Computed properties of CsLiCrO4 (F-43m)

This crystal was derived from CsLiMoO4 (F-43m) by replacing Mo by Cr.

We optimised the atoms and lattice with plane-wave PBE in our DFT code, keeping the symmetry. We then ran G0W0@PBE (VASP) on the result. For comparison we relaxed it with the machine-learned potential SevenNet-l3i5 and r2SCAN (our DFT code).

Computing times, on virtual CPUs of a shared Intel Xeon (Granite Rapids) server
Method | k-points | One run
PBE (our DFT code) | 5×5×5 | 15 s on 1 CPU
r2SCAN (our DFT code) | 5×5×5 | 12 s on 1 CPU
G0W0@PBE (VASP) | 2×2×2 | not given
SevenNet-l3i5 | n/a | under 1 s on 1 CPU
One run is the wall time to compute the 7-atom cell from scratch, at fixed geometry with those k-points, plus any analysis of its bands, orbitals and charges, which differs between methods.

The G0W0@PBE gap is rough, as its k-mesh is coarse. The properties listed below are for a state with no moment on Cr.

Band gap (eV): PBE gives 2.86, G0W0@PBE gives 5.80, r2SCAN gives 3.24
Formation energy (eV/atom): PBE gives −2.089, r2SCAN gives −2.173
Volume per atom (Å³): PBE gives 19.89, SevenNet-l3i5 gives 20.45, r2SCAN gives 19.09
Bulk modulus (GPa): PBE gives 34, SevenNet-l3i5 gives 26, r2SCAN gives 39
Harmonic-mean electron mass (m_e): PBE gives 3.518, r2SCAN gives 3.682
Shear modulus (GPa): PBE gives 12, SevenNet-l3i5 gives 9, r2SCAN gives 15
Debye temperature from elasticity (K): PBE gives 247, SevenNet-l3i5 gives 215, r2SCAN gives 268

In PBE the gap is indirect; the valence edge is mainly O p; the conduction edge is mainly Cr d and O p.

At 0 K, PBE finds it unstable, with imaginary vibration at the zone centre (down to 37i cm⁻¹).

data_CsLiCrO4
_symmetry_space_group_name_H-M 'F-43m'
_symmetry_Int_Tables_number 216
_cell_length_a 8.228
_cell_length_b 8.228
_cell_length_c 8.228
_cell_angle_alpha 90
_cell_angle_beta 90
_cell_angle_gamma 90
loop_
_atom_site_label
_atom_site_fract_x
_atom_site_fract_y
_atom_site_fract_z
Li1 0 0 0.5
O1 0.1341 0.1341 0.3659
Cr1 0.25 0.25 0.25
Cs1 0.25 0.25 0.75